Crystal record: RbBiV2O7 (Pmc21)

The starting structure is that of CsBiNb2O7 (Pmc21), with Nb replaced by V, and Cs replaced by Rb.

Method
VASP relaxed the atoms and the lattice in PBE+U, with PBE PAW potentials (O, V_pv, Rb_sv, Bi), a 520 eV cutoff, Gaussian smearing of 0.05 eV, U = 3.25 eV on V d and 2×4×4 k-points along the computed cell's own vectors. r2SCAN was run once at that geometry, with no U, from the same starting spins. The spins are collinear and spin–orbit coupling is left out, so no moment has an orbital part. An atom's moment is the part within a sphere round it, so the atoms' moments needn't add up to the cell's.

Computing times, on virtual CPUs of a shared server
Method | k-points | Work | Runs | Total CPU time
PBE+U (VASP) | 2×4×4 | 1 cell of 22 atoms, relaxed | 4 | 1.9 h
r2SCAN (VASP) | 2×4×4 | 1 cell of 22 atoms, fixed geometry | 1 | 61 min
A total includes any relaxation, mostly from another method's geometry, and further runs for band edges, spin states, other properties or references, whose cells and meshes can differ.

The PBE+U formation energy is against the pure elements, each relaxed by the same method but with no U on V. It includes the fitted corrections of Wang et al. (2021) that the Materials Project uses: −0.687 eV for each O and −1.700 eV for each V. In a test on known compounds, such values lay typically 0.05 eV per atom from measured enthalpies, and over 0.18 in one case of ten. It doesn't show whether the crystal is stable against other compounds.

Results
Property | Method and value
Net spin moment of the 22-atom cell | PBE+U gives 0.00 μB, r2SCAN gives 0.01 μB
Formation energy | PBE+U gives −2.203 eV/atom
Volume | PBE+U gives 13.91 Å³ per atom

In PBE+U the state given has no atom with a moment of 0.1 μB or more, and a gap at the computed k-points. Its spins started with sizes of 3 μB on V. The crystal was first relaxed from a start with parallel spins, and two other patterns of signs were then tried at that geometry. Both ended with much the same moments as the first. An order that wasn't tried may lie lower. The relaxation kept the symmetry of the atoms and their starting spins. Any distortions of under 0.02 Å were then averaged out.

Structure
The crystal is orthorhombic (Pmc21). Its 22-atom cell in POSCAR format:
RbBiV2O7
1.0
11.0252 0 0
0 5.2215 0
0 0 5.3143
O V Rb Bi
14 4 2 2
Direct
0.8068 0.4501 0.0748
0.8322 0.965 0.9919
0.3635 0.7788 0.2498
0.1678 0.965 0.9919
0.1678 0.035 0.4919
0 0.6907 0.2888
0.6365 0.2212 0.7498
0.8068 0.5499 0.5748
0 0.3093 0.7888
0.1932 0.5499 0.5748
0.6365 0.7788 0.2498
0.3635 0.2212 0.7498
0.1932 0.4501 0.0748
0.8322 0.035 0.4919
0.7871 0.2502 0.7443
0.2129 0.7498 0.2443
0.7871 0.7498 0.2443
0.2129 0.2502 0.7443
0.5 0.2594 0.2444
0.5 0.7406 0.7444
0 0.263 0.2024
0 0.737 0.7024

Spin moments in μB, in the same order of atoms:
PBE+U: 0.00 0.00 0.00 0.00 0.00 0.00 0.00 0.00 0.00 0.00 0.00 0.00 0.00 0.00 0.00 0.00 0.00 0.00 0.00 0.00 0.00 0.00
r2SCAN: 0.00 0.00 0.00 0.00 0.00 0.00 0.00 0.00 0.00 0.00 0.00 0.00 0.00 0.00 0.00 0.00 0.00 0.00 0.00 0.00 0.00 0.00